Magnetic moments of Cr3Ni9Al4 (P4/mmm)

The starting structure is that of Mn3Ni9Ga4 (P4/mmm), with Mn replaced by Cr, and Ga replaced by Al.

VASP relaxed the atoms and the lattice in PBE, with PBE PAW potentials (Al, Cr_pv, Ni_pv), a 520 eV cutoff, Gaussian smearing of 0.1 eV and 5×5×4 k-points along the computed cell's own vectors. The spins are collinear and spin–orbit coupling is left out, so no moment has an orbital part. An atom's moment is the part within a sphere round it, so the atoms' moments needn't add up to the cell's. In a test, such moments on V to Ni lay typically 0.2 to 0.4 μB from measured ordered moments.

Computing times, on virtual CPUs of a shared server
Method | k-points | Work | Runs | Total CPU time
PBE (VASP) | 5×5×4 | 1 cell of 16 atoms, relaxed | 5 | 1.8 h
A total includes any relaxation, mostly from another method's geometry, and further runs for band edges, spin states, other properties or references, whose cells and meshes can differ.

The PBE formation energy is against the pure elements, each relaxed by the same method, and has no fitted corrections. In a test on known compounds, such values lay typically 0.05 eV per atom from measured enthalpies, and over 0.18 in one case of ten. It doesn't show whether the crystal is stable against other compounds.

The crystal is tetragonal, P4/mmm (No. 123), with a = 5.459 Å, c = 6.390 Å. These and the sites are of the conventional cell, and the computed one has 16 atoms.

Element | Site | Position | Spin moment in PBE (μB)
Al | 1a | 0, 0, 0 | −0.03
Al | 2e | 0, 1/2, 1/2 | −0.01
Al | 1c | 1/2, 1/2, 0 | −0.02
Cr | 2f | 0, 1/2, 0 | 2.64
Cr | 1b | 0, 0, 1/2 | 2.38
Ni | 8r | 0.2515, 0.2515, 0.2521 | 0.36
Ni | 1d | 1/2, 1/2, 1/2 | 0.24

Property | Method and value
Net spin moment of the 16-atom cell | PBE gives 10.85 μB
Formation energy | PBE gives −0.290 eV/atom
Volume | PBE gives 11.90 Å³ per atom

In PBE the state given has parallel spins, and no gap or one of under 0.1 eV. Its spins started with sizes of 3 μB on Cr and 1.5 μB on Ni. The crystal was first relaxed from a start with parallel spins, and two other patterns of signs were then tried at that geometry. Both ended with much the same moments as the first. An order that wasn't tried may lie lower. The relaxation kept the symmetry of the atoms and their starting spins. Any distortions of under 0.02 Å were then averaged out.